Relaxed structures: Pd9CuIn2

One point defect at a time was put into Pd9CuIn2: Pd vacancy (site 1 of 4); In-on-Pd antisite (site 1 of 4); Cu-on-Pd antisite (site 2 of 4). The perfect cell has 24 atoms. Its lattice was held, and the atoms relaxed.

Pd9CuIn2 (P4/mmm), relaxed in r2SCAN+D3(BJ)-ATM (our DFT code):
{"group": "P4/mmm", "cell": {"a": 3.962, "c": 11.643}, "sites": [["Cu", "1c", 0.5, 0.5, 0], ["In", "2h", 0.5, 0.5, 0.3277], ["Pd", "1a", 0, 0, 0], ["Pd", "2e", 0, 0.5, 0.5], ["Pd", "2g", 0, 0, 0.3275], ["Pd", "4i", 0, 0.5, 0.1567]]}

A neutral Pd vacancy (site 1 of 4) in Pd9CuIn2 (P4/mmm), 24-atom cell, relaxed in r2SCAN (our DFT code):
{"group": "I4/mmm", "cell": {"a": 5.619, "c": 23.367}, "sites": [["Cu", "4c", 0, 0.5, 0], ["In", "8g", 0, 0.5, 0.1624], ["Pd", "2b", 0, 0, 0.5], ["Pd", "4e", 0, 0, 0.1622], ["Pd", "4e", 0, 0, 0.3393], ["Pd", "8f", 0.25, 0.25, 0.25], ["Pd", "16m", 0.244, 0.244, 0.0746]]}

A neutral Pd vacancy (site 1 of 4) in Pd9CuIn2 (P4/mmm), 24-atom cell, relaxed in PBEsol (Quantum ESPRESSO):
{"group": "I4/mmm", "cell": {"a": 5.576, "c": 23.217}, "sites": [["Cu", "4c", 0, 0.5, 0], ["In", "8g", 0, 0.5, 0.1626], ["Pd", "2b", 0, 0, 0.5], ["Pd", "4e", 0, 0, 0.1624], ["Pd", "4e", 0, 0, 0.3392], ["Pd", "8f", 0.25, 0.25, 0.25], ["Pd", "16m", 0.244, 0.244, 0.0747]]}

A neutral Pd vacancy (site 1 of 4) in Pd9CuIn2 (P4/mmm), 24-atom cell, relaxed in r2SCAN+D3(BJ)-ATM (our DFT code):
{"group": "I4/mmm", "cell": {"a": 5.604, "c": 23.285}, "sites": [["Cu", "4c", 0, 0.5, 0], ["In", "8g", 0, 0.5, 0.1624], ["Pd", "2b", 0, 0, 0.5], ["Pd", "4e", 0, 0, 0.1623], ["Pd", "4e", 0, 0, 0.3393], ["Pd", "8f", 0.25, 0.25, 0.25], ["Pd", "16m", 0.2438, 0.2438, 0.0745]]}

A neutral In-on-Pd antisite (site 1 of 4) in Pd9CuIn2 (P4/mmm), 24-atom cell, relaxed in r2SCAN (our DFT code):
{"group": "I4/mmm", "cell": {"a": 5.619, "c": 23.367}, "sites": [["Cu", "4c", 0, 0.5, 0], ["In", "2a", 0, 0, 0], ["In", "8g", 0, 0.5, 0.1643], ["Pd", "2b", 0, 0, 0.5], ["Pd", "4e", 0, 0, 0.1636], ["Pd", "4e", 0, 0, 0.335], ["Pd", "8f", 0.25, 0.25, 0.25], ["Pd", "16m", 0.249, 0.249, 0.4213]]}

A neutral In-on-Pd antisite (site 1 of 4) in Pd9CuIn2 (P4/mmm), 24-atom cell, relaxed in PBEsol (Quantum ESPRESSO):
{"group": "I4/mmm", "cell": {"a": 5.576, "c": 23.217}, "sites": [["Cu", "4c", 0, 0.5, 0], ["In", "2a", 0, 0, 0], ["In", "8g", 0, 0.5, 0.1644], ["Pd", "2b", 0, 0, 0.5], ["Pd", "4e", 0, 0, 0.1638], ["Pd", "4e", 0, 0, 0.3349], ["Pd", "8f", 0.25, 0.25, 0.25], ["Pd", "16m", 0.2489, 0.2489, 0.4211]]}

A neutral In-on-Pd antisite (site 1 of 4) in Pd9CuIn2 (P4/mmm), 24-atom cell, relaxed in r2SCAN+D3(BJ)-ATM (our DFT code):
{"group": "I4/mmm", "cell": {"a": 5.604, "c": 23.285}, "sites": [["Cu", "4c", 0, 0.5, 0], ["In", "2a", 0, 0, 0], ["In", "8g", 0, 0.5, 0.1643], ["Pd", "2b", 0, 0, 0.5], ["Pd", "4e", 0, 0, 0.1636], ["Pd", "4e", 0, 0, 0.335], ["Pd", "8f", 0.25, 0.25, 0.25], ["Pd", "16m", 0.249, 0.249, 0.4213]]}

A neutral Cu-on-Pd antisite (site 2 of 4) in Pd9CuIn2 (P4/mmm), 24-atom cell, relaxed in r2SCAN (our DFT code):
{"group": "Fmmm", "cell": {"a": 7.946, "b": 7.946, "c": 23.367}, "sites": [["Cu", "4a", 0, 0, 0], ["Cu", "8c", 0, 0.25, 0.25], ["In", "16m", 0, 0.245, 0.4138], ["Pd", "4b", 0, 0, 0.5], ["Pd", "8d", 0.25, 0, 0.25], ["Pd", "8e", 0.25, 0.25, 0], ["Pd", "8i", 0, 0, 0.172], ["Pd", "8i", 0, 0, 0.3289], ["Pd", "16j", 0.25, 0.25, 0.1708], ["Pd", "16n", 0.2402, 0, 0.0842]]}

A neutral Cu-on-Pd antisite (site 2 of 4) in Pd9CuIn2 (P4/mmm), 24-atom cell, relaxed in PBEsol (Quantum ESPRESSO):
{"group": "Fmmm", "cell": {"a": 7.885, "b": 7.885, "c": 23.217}, "sites": [["Cu", "4a", 0, 0, 0], ["Cu", "8c", 0, 0.25, 0.25], ["In", "16m", 0, 0.2457, 0.414], ["Pd", "4b", 0, 0, 0.5], ["Pd", "8d", 0.25, 0, 0.25], ["Pd", "8e", 0.25, 0.25, 0], ["Pd", "8i", 0, 0, 0.1719], ["Pd", "8i", 0, 0, 0.3288], ["Pd", "16j", 0.25, 0.25, 0.1708], ["Pd", "16n", 0.2414, 0, 0.0843]]}

A neutral Cu-on-Pd antisite (site 2 of 4) in Pd9CuIn2 (P4/mmm), 24-atom cell, relaxed in r2SCAN+D3(BJ)-ATM (our DFT code):
{"group": "Fmmm", "cell": {"a": 7.925, "b": 7.925, "c": 23.285}, "sites": [["Cu", "4a", 0, 0, 0], ["Cu", "8c", 0, 0.25, 0.25], ["In", "16m", 0, 0.2452, 0.4138], ["Pd", "4b", 0, 0, 0.5], ["Pd", "8d", 0.25, 0, 0.25], ["Pd", "8e", 0.25, 0.25, 0], ["Pd", "8i", 0, 0, 0.172], ["Pd", "8i", 0, 0, 0.3289], ["Pd", "16j", 0.25, 0.25, 0.1708], ["Pd", "16n", 0.2404, 0, 0.0843]]}
